Relaxed structures: Sn2GeSi

A uniaxial stress strained Sn2GeSi along [0001]. Positive strain is tensile. The atoms and the rest of the lattice relaxed, so that the only stress is the imposed one.

Sn2GeSi (P3m1), +1% uniaxial strain along [0001], relaxed in PBE (VASP):
{"group": "P3m1", "cell": {"a": 4.278, "c": 7.315}, "sites": [["Ge", "1c", "2/3", "1/3", 0.0454], ["Si", "1b", "1/3", "2/3", 0.9498], ["Sn", "1b", "1/3", "2/3", 0.5891], ["Sn", "1c", "2/3", "1/3", 0.4156]]}

Sn2GeSi (P3m1), +2% uniaxial strain along [0001], relaxed in PBE (VASP):
{"group": "P3m1", "cell": {"a": 4.265, "c": 7.387}, "sites": [["Ge", "1c", "2/3", "1/3", 0.0461], ["Si", "1b", "1/3", "2/3", 0.9489], ["Sn", "1b", "1/3", "2/3", 0.5903], ["Sn", "1c", "2/3", "1/3", 0.4147]]}

Sn2GeSi (P3m1), +3% uniaxial strain along [0001], relaxed in PBE (VASP):
{"group": "P3m1", "cell": {"a": 4.251, "c": 7.46}, "sites": [["Ge", "1c", "2/3", "1/3", 0.0466], ["Si", "1b", "1/3", "2/3", 0.9482], ["Sn", "1b", "1/3", "2/3", 0.5915], ["Sn", "1c", "2/3", "1/3", 0.4137]]}

Sn2GeSi (P3m1), +3% uniaxial strain along [0001], other dimensions held, relaxed in PBE (VASP):
{"group": "P3m1", "cell": {"a": 4.29, "c": 7.46}, "sites": [["Ge", "1c", "2/3", "1/3", 0.0466], ["Si", "1b", "1/3", "2/3", 0.9483], ["Sn", "1b", "1/3", "2/3", 0.59], ["Sn", "1c", "2/3", "1/3", 0.4152]]}
